Relaxed structures: MnNi6Ga

A uniaxial stress strained MnNi6Ga along [001]. Positive strain is tensile. The atoms and the rest of the lattice relaxed, so that the only stress is the imposed one.

MnNi6Ga (P4/mmm), spin-polarized, relaxed in LAK (VASP) (doubtful):
{"group": "P4/mmm", "cell": {"a": 3.622, "c": 7.184}, "sites": [["Ga", "1b", 0, 0, 0.5], ["Mn", "1a", 0, 0, 0], ["Ni", "1c", 0.5, 0.5, 0], ["Ni", "1d", 0.5, 0.5, 0.5], ["Ni", "4i", 0, 0.5, 0.2514]]}

MnNi6Ga (P4/mmm), -0.8% uniaxial strain along [001], spin-polarized, relaxed in PBEsol (VASP):
{"group": "P4/mmm", "cell": {"a": 3.537, "c": 6.931}, "sites": [["Ga", "1b", 0, 0, 0.5], ["Mn", "1a", 0, 0, 0], ["Ni", "1c", 0.5, 0.5, 0], ["Ni", "1d", 0.5, 0.5, 0.5], ["Ni", "4i", 0, 0.5, 0.2481]]}

MnNi6Ga (P4/mmm), -0.8% uniaxial strain along [001], spin-polarized, relaxed in LAK (VASP) (doubtful):
{"group": "P4/mmm", "cell": {"a": 3.633, "c": 7.128}, "sites": [["Ga", "1b", 0, 0, 0.5], ["Mn", "1a", 0, 0, 0], ["Ni", "1c", 0.5, 0.5, 0], ["Ni", "1d", 0.5, 0.5, 0.5], ["Ni", "4i", 0, 0.5, 0.2519]]}

MnNi6Ga (P4/mmm), -1.6% uniaxial strain along [001], spin-polarized, relaxed in PBEsol (VASP):
{"group": "P4/mmm", "cell": {"a": 3.549, "c": 6.875}, "sites": [["Ga", "1b", 0, 0, 0.5], ["Mn", "1a", 0, 0, 0], ["Ni", "1c", 0.5, 0.5, 0], ["Ni", "1d", 0.5, 0.5, 0.5], ["Ni", "4i", 0, 0.5, 0.2482]]}

MnNi6Ga (P4/mmm), -1.6% uniaxial strain along [001], spin-polarized, relaxed in LAK (VASP) (doubtful):
{"group": "P4/mmm", "cell": {"a": 3.646, "c": 7.07}, "sites": [["Ga", "1b", 0, 0, 0.5], ["Mn", "1a", 0, 0, 0], ["Ni", "1c", 0.5, 0.5, 0], ["Ni", "1d", 0.5, 0.5, 0.5], ["Ni", "4i", 0, 0.5, 0.2521]]}

MnNi6Ga (P4/mmm), -2.4% uniaxial strain along [001], spin-polarized, relaxed in PBEsol (VASP):
{"group": "P4/mmm", "cell": {"a": 3.561, "c": 6.819}, "sites": [["Ga", "1b", 0, 0, 0.5], ["Mn", "1a", 0, 0, 0], ["Ni", "1c", 0.5, 0.5, 0], ["Ni", "1d", 0.5, 0.5, 0.5], ["Ni", "4i", 0, 0.5, 0.2483]]}

MnNi6Ga (P4/mmm), -2.4% uniaxial strain along [001], spin-polarized, relaxed in LAK (VASP) (doubtful):
{"group": "P4/mmm", "cell": {"a": 3.66, "c": 7.013}, "sites": [["Ga", "1b", 0, 0, 0.5], ["Mn", "1a", 0, 0, 0], ["Ni", "1c", 0.5, 0.5, 0], ["Ni", "1d", 0.5, 0.5, 0.5], ["Ni", "4i", 0, 0.5, 0.2521]]}

MnNi6Ga (P4/mmm), -2.4% uniaxial strain along [001], other dimensions held, spin-polarized, relaxed in PBEsol (VASP):
{"group": "P4/mmm", "cell": {"a": 3.526, "c": 6.819}, "sites": [["Ga", "1b", 0, 0, 0.5], ["Mn", "1a", 0, 0, 0], ["Ni", "1c", 0.5, 0.5, 0], ["Ni", "1d", 0.5, 0.5, 0.5], ["Ni", "4i", 0, 0.5, 0.2481]]}

MnNi6Ga (P4/mmm), -2.4% uniaxial strain along [001], other dimensions held, spin-polarized, relaxed in LAK (VASP) (doubtful):
{"group": "P4/mmm", "cell": {"a": 3.622, "c": 7.013}, "sites": [["Ga", "1b", 0, 0, 0.5], ["Mn", "1a", 0, 0, 0], ["Ni", "1c", 0.5, 0.5, 0], ["Ni", "1d", 0.5, 0.5, 0.5], ["Ni", "4i", 0, 0.5, 0.2516]]}
